NaLiCdSnS3Se (P1)

This crystal was built from Ag2CdSnS3Se (Cm) by replacing Ag by Li, then replacing 50% of the Li by Na in an ordered pattern.

Method
Structure relaxed by HSE06 in our DFT code. Also run on that structure: G0W0@HSE06 (VASP). Relaxed separately: r2SCAN (our DFT code).

Computing times, on virtual CPUs of a shared AMD EPYC server
Method | k-points | One run
HSE06 (our DFT code) | 3×3×3 | 2.3 min on 1 CPU
r2SCAN (our DFT code) | 5×5×5 | 2.5 min on 1 CPU
rSCAN (GPAW) | 5×5×5 | not given
DD-r2SCANH (our DFT code) | 3×3×3 | 2.4 min on 1 CPU
G0W0@HSE06 (VASP) | 3×3×3 | not given
evGW0@r2SCAN (VASP) | 2×2×2 | not given
One run is the wall time to compute the 8-atom cell from scratch, at fixed geometry with those k-points, plus any analysis of its bands, orbitals and charges, which differs between methods. One run of DD-r2SCANH (our DFT code) leaves out the run for its permittivity. Semilocal runs correct the energies, forces and stresses of HSE06 (our DFT code) for a coarse k-mesh, and a single run's time leaves them out.

The G0W0@HSE06 gap is rough, as its basis and k-mesh aren't fully converged. The formation energy's elemental references include the S8 molecule. The HSE06 k-mesh is coarse, which can put its gap about 0.05 eV off.

Structure
The crystal is triclinic (P1). Its primitive cell in fractional coordinates:
a, b, c = 5.8, 5.768, 7.368 Å; α, β, γ = 113.61°, 112.8°, 89.34°
S 0.1494 0.1132 0.2821
S 0.341 0.875 0.7495
S 0.9033 0.3836 0.7491
Se 0.6286 0.6594 0.2646
Na 0.7666 0.2326 0.0005
Li 0.2403 0.7617 0.0018
Cd 0.5038 0.5057 0.5168
Sn 0.0103 0.0122 0.5136

Properties
Property | Method and value
Band gap (eV) | HSE06 gives 2.49, G0W0@HSE06 gives 3.31, r2SCAN gives 1.87
Formation energy (eV/atom) | HSE06 gives −0.902, r2SCAN gives −0.954
Volume per atom (Å³) | HSE06 gives 25.65, r2SCAN gives 25.55
Harmonic-mean electron mass (m_e) | r2SCAN gives 0.257

In HSE06 the gap is nearly direct. The self-consistent evGW0@r2SCAN in the program VASP gives a band gap of 3.21 eV. mBEEF in the program VASP has no result, as its relaxation didn't settle in 14 steps.

Stability
At 0 K, HSE06 finds no imaginary vibration at the zone centre. Its HSE06 energy of mixing from Li2CdSnS3Se and Na2CdSnS3Se in the Cm structure is +10 meV/atom.